Relaxed structures: BaYPd2Ga2

In BaYPd2Ga2, every Y atom was replaced by Sc, La or Lu. Each began in the structure of BaYPd2Ga2, and the atoms and the lattice relaxed within its symmetry.

BaYPd2Ga2 (P-3m1), relaxed in r2SCAN (our DFT code):
{"group": "P-3m1", "cell": {"a": 4.519, "c": 7.969}, "sites": [["Ba", "1a", 0, 0, 0], ["Ga", "2d", "1/3", "2/3", 0.6955], ["Pd", "2d", "1/3", "2/3", 0.3103], ["Y", "1b", 0, 0, 0.5]]}

BaYPd2Ga2 (P-3m1), relaxed in PBEsol (our DFT code):
{"group": "P-3m1", "cell": {"a": 4.512, "c": 7.694}, "sites": [["Ba", "1a", 0, 0, 0], ["Ga", "2d", "1/3", "2/3", 0.6933], ["Pd", "2d", "1/3", "2/3", 0.3118], ["Y", "1b", 0, 0, 0.5]]}

BaYPd2Ga2 (P-3m1), relaxed in optB88-vdW (VASP):
{"group": "P-3m1", "cell": {"a": 4.543, "c": 7.865}, "sites": [["Ba", "1a", 0, 0, 0], ["Ga", "2d", "1/3", "2/3", 0.6986], ["Pd", "2d", "1/3", "2/3", 0.3077], ["Y", "1b", 0, 0, 0.5]]}

BaYPd2Ga2 (P-3m1), relaxed in r2SCAN+SOC (our DFT code):
{"group": "P-3m1", "cell": {"a": 4.52, "c": 7.959}, "sites": [["Ba", "1a", 0, 0, 0], ["Ga", "2d", "1/3", "2/3", 0.6954], ["Pd", "2d", "1/3", "2/3", 0.31], ["Y", "1b", 0, 0, 0.5]]}

BaYPd2Ga2 (P-3m1), relaxed in HSE06 (our DFT code):
{"group": "P-3m1", "cell": {"a": 4.538, "c": 7.971}, "sites": [["Ba", "1a", 0, 0, 0], ["Ga", "2d", "1/3", "2/3", 0.6956], ["Pd", "2d", "1/3", "2/3", 0.3091], ["Y", "1b", 0, 0, 0.5]]}

BaYPd2Ga2 (P-3m1), relaxed in rev-vdW-DF2 (CP2K):
{"group": "P-3m1", "cell": {"a": 4.561, "c": 7.849}, "sites": [["Ba", "1a", 0, 0, 0], ["Ga", "2d", "1/3", "2/3", 0.693], ["Pd", "2d", "1/3", "2/3", 0.3133], ["Y", "1b", 0, 0, 0.5]]}

BaScPd2Ga2 (P-3m1), relaxed in PBEsol (our DFT code):
{"group": "P-3m1", "cell": {"a": 4.441, "c": 7.532}, "sites": [["Ba", "1a", 0, 0, 0], ["Ga", "2d", "1/3", "2/3", 0.6812], ["Pd", "2d", "1/3", "2/3", 0.3232], ["Sc", "1b", 0, 0, 0.5]]}

BaScPd2Ga2 (P-3m1), relaxed in optB88-vdW (VASP):
{"group": "P-3m1", "cell": {"a": 4.487, "c": 7.614}, "sites": [["Ba", "1a", 0, 0, 0], ["Ga", "2d", "1/3", "2/3", 0.6836], ["Pd", "2d", "1/3", "2/3", 0.3213], ["Sc", "1b", 0, 0, 0.5]]}

BaScPd2Ga2 (P-3m1), relaxed in r2SCAN+SOC (our DFT code):
{"group": "P-3m1", "cell": {"a": 4.468, "c": 7.686}, "sites": [["Ba", "1a", 0, 0, 0], ["Ga", "2d", "1/3", "2/3", 0.6796], ["Pd", "2d", "1/3", "2/3", 0.325], ["Sc", "1b", 0, 0, 0.5]]}

BaScPd2Ga2 (P-3m1), relaxed in SCAN+rVV10 (VASP):
{"group": "P-3m1", "cell": {"a": 4.425, "c": 7.635}, "sites": [["Ba", "1a", 0, 0, 0], ["Ga", "2d", "1/3", "2/3", 0.6804], ["Pd", "2d", "1/3", "2/3", 0.3234], ["Sc", "1b", 0, 0, 0.5]]}

BaScPd2Ga2 (P-3m1), relaxed in HSE06 (our DFT code):
{"group": "P-3m1", "cell": {"a": 4.507, "c": 7.615}, "sites": [["Ba", "1a", 0, 0, 0], ["Ga", "2d", "1/3", "2/3", 0.6786], ["Pd", "2d", "1/3", "2/3", 0.3259], ["Sc", "1b", 0, 0, 0.5]]}

BaScPd2Ga2 (P-3m1), relaxed in rev-vdW-DF2 (CP2K):
{"group": "P-3m1", "cell": {"a": 4.485, "c": 7.659}, "sites": [["Ba", "1a", 0, 0, 0], ["Ga", "2d", "1/3", "2/3", 0.6859], ["Pd", "2d", "1/3", "2/3", 0.3268], ["Sc", "1b", 0, 0, 0.5]]}

BaLaPd2Ga2 (P-3m1), relaxed in optB88-vdW (VASP):
{"group": "P-3m1", "cell": {"a": 4.541, "c": 8.365}, "sites": [["Ba", "1a", 0, 0, 0], ["Ga", "2d", "1/3", "2/3", 0.7248], ["La", "1b", 0, 0, 0.5], ["Pd", "2d", "1/3", "2/3", 0.2856]]}

BaLaPd2Ga2 (P-3m1), relaxed in r2SCAN+SOC (our DFT code):
{"group": "P-3m1", "cell": {"a": 4.457, "c": 8.747}, "sites": [["Ba", "1a", 0, 0, 0], ["Ga", "2d", "1/3", "2/3", 0.7262], ["La", "1b", 0, 0, 0.5], ["Pd", "2d", "1/3", "2/3", 0.2817]]}

BaLaPd2Ga2 (P-3m1), relaxed in SCAN+rVV10 (VASP):
{"group": "P-3m1", "cell": {"a": 4.416, "c": 8.701}, "sites": [["Ba", "1a", 0, 0, 0], ["Ga", "2d", "1/3", "2/3", 0.7271], ["La", "1b", 0, 0, 0.5], ["Pd", "2d", "1/3", "2/3", 0.2808]]}

BaLaPd2Ga2 (P-3m1), relaxed in HSE06 (our DFT code):
{"group": "P-3m1", "cell": {"a": 4.565, "c": 8.33}, "sites": [["Ba", "1a", 0, 0, 0], ["Ga", "2d", "1/3", "2/3", 0.7181], ["La", "1b", 0, 0, 0.5], ["Pd", "2d", "1/3", "2/3", 0.2901]]}

BaLuPd2Ga2 (P-3m1), relaxed in PBEsol (our DFT code):
{"group": "P-3m1", "cell": {"a": 4.484, "c": 7.631}, "sites": [["Ba", "1a", 0, 0, 0], ["Ga", "2d", "1/3", "2/3", 0.6893], ["Lu", "1b", 0, 0, 0.5], ["Pd", "2d", "1/3", "2/3", 0.3176]]}

BaLuPd2Ga2 (P-3m1), relaxed in optB88-vdW (VASP):
{"group": "P-3m1", "cell": {"a": 4.527, "c": 7.755}, "sites": [["Ba", "1a", 0, 0, 0], ["Ga", "2d", "1/3", "2/3", 0.6933], ["Lu", "1b", 0, 0, 0.5], ["Pd", "2d", "1/3", "2/3", 0.3148]]}

BaLuPd2Ga2 (P-3m1), relaxed in r2SCAN+SOC (our DFT code):
{"group": "P-3m1", "cell": {"a": 4.504, "c": 7.817}, "sites": [["Ba", "1a", 0, 0, 0], ["Ga", "2d", "1/3", "2/3", 0.6881], ["Lu", "1b", 0, 0, 0.5], ["Pd", "2d", "1/3", "2/3", 0.3189]]}

BaLuPd2Ga2 (P-3m1), relaxed in SCAN+rVV10 (VASP):
{"group": "P-3m1", "cell": {"a": 4.457, "c": 7.758}, "sites": [["Ba", "1a", 0, 0, 0], ["Ga", "2d", "1/3", "2/3", 0.6883], ["Lu", "1b", 0, 0, 0.5], ["Pd", "2d", "1/3", "2/3", 0.3178]]}

BaLuPd2Ga2 (P-3m1), relaxed in HSE06 (our DFT code):
{"group": "P-3m1", "cell": {"a": 4.539, "c": 7.811}, "sites": [["Ba", "1a", 0, 0, 0], ["Ga", "2d", "1/3", "2/3", 0.6895], ["Lu", "1b", 0, 0, 0.5], ["Pd", "2d", "1/3", "2/3", 0.3168]]}

BaScPd2Ga2 (P-3m1), held on the lattice of BaYPd2Ga2, relaxed in r2SCAN (our DFT code):
{"group": "P-3m1", "cell": {"a": 4.517, "c": 7.976}, "sites": [["Ba", "1a", 0, 0, 0], ["Ga", "2d", "1/3", "2/3", 0.6759], ["Pd", "2d", "1/3", "2/3", 0.3314], ["Sc", "1b", 0, 0, 0.5]]}

BaScPd2Ga2 (P-3m1), held on the lattice of BaYPd2Ga2, relaxed in PBEsol (our DFT code):
{"group": "P-3m1", "cell": {"a": 4.512, "c": 7.695}, "sites": [["Ba", "1a", 0, 0, 0], ["Ga", "2d", "1/3", "2/3", 0.6775], ["Pd", "2d", "1/3", "2/3", 0.3291], ["Sc", "1b", 0, 0, 0.5]]}

BaScPd2Ga2 (P-3m1), held on the lattice of BaYPd2Ga2, relaxed in optB88-vdW (VASP):
{"group": "P-3m1", "cell": {"a": 4.543, "c": 7.866}, "sites": [["Ba", "1a", 0, 0, 0], ["Ga", "2d", "1/3", "2/3", 0.6801], ["Pd", "2d", "1/3", "2/3", 0.3267], ["Sc", "1b", 0, 0, 0.5]]}

BaScPd2Ga2 (P-3m1), held on the lattice of BaYPd2Ga2, relaxed in r2SCAN+SOC (our DFT code):
{"group": "P-3m1", "cell": {"a": 4.519, "c": 7.962}, "sites": [["Ba", "1a", 0, 0, 0], ["Ga", "2d", "1/3", "2/3", 0.6758], ["Pd", "2d", "1/3", "2/3", 0.3311], ["Sc", "1b", 0, 0, 0.5]]}

BaScPd2Ga2 (P-3m1), held on the lattice of BaYPd2Ga2, relaxed in SCAN+rVV10 (VASP):
{"group": "P-3m1", "cell": {"a": 4.462, "c": 7.973}, "sites": [["Ba", "1a", 0, 0, 0], ["Ga", "2d", "1/3", "2/3", 0.6764], ["Pd", "2d", "1/3", "2/3", 0.3291], ["Sc", "1b", 0, 0, 0.5]]}

BaScPd2Ga2 (P-3m1), held on the lattice of BaYPd2Ga2, relaxed in HSE06 (our DFT code):
{"group": "P-3m1", "cell": {"a": 4.538, "c": 7.97}, "sites": [["Ba", "1a", 0, 0, 0], ["Ga", "2d", "1/3", "2/3", 0.6749], ["Pd", "2d", "1/3", "2/3", 0.3325], ["Sc", "1b", 0, 0, 0.5]]}
